Computed properties of Mo2Ir3Si4 (Imm2)

This crystal was modelled from Mo2Co3Si4 (Imm2; itself made from CoSi2 by substitution) by replacing Co by Ir.

r2SCAN: meta-GGA DFT (VASP), gave the structure
BEEF-vdW: plane-wave DFT (VASP), at the r2SCAN geometry

Computing times, on virtual CPUs of a shared Intel Xeon server
Method | k-points | One run
r2SCAN (VASP) | 8×8×8 | not given
r2SCAN (GPAW) | 8×8×8 | 9 min on 8 CPUs
BEEF-vdW (VASP) | 8×8×8 | not given
One run is the wall time to compute the 9-atom cell from scratch, at fixed geometry with those k-points, plus any analysis of its bands, orbitals and charges, which differs between methods.

BEEF-vdW is a GGA with nonlocal correlation for dispersion forces, fitted with surface chemistry in mind. The density of states is a broadened average over interpolated bands, and can be 20% or more from the value at the Fermi level itself.

Formation energy (eV/atom): r2SCAN gives −0.446
Volume per atom (Å³): r2SCAN gives 16.14
Density of states within 0.4 eV of E_F (states/eV per atom): r2SCAN gives 0.48, BEEF-vdW gives 0.52

It has no band gap in r2SCAN, and the states at the Fermi level are mainly Mo d and Ir d. The machine-learned potential SevenNet-0 has no result, as it relaxes the crystal to another structure.

The crystal is orthorhombic, Imm2 (No. 44), with a = 4.089 Å, b = 12.258 Å, c = 5.795 Å. Its sites are Si 4d (0, 0.3349, 0.751), 2a (0, 0, 0.248), 2a (0, 0, 0.745); Ir 4d (0, 0.1652, 0.002), 2b (1/2, 0, 0.495); Mo 4d (0, 0.3332, 0.253).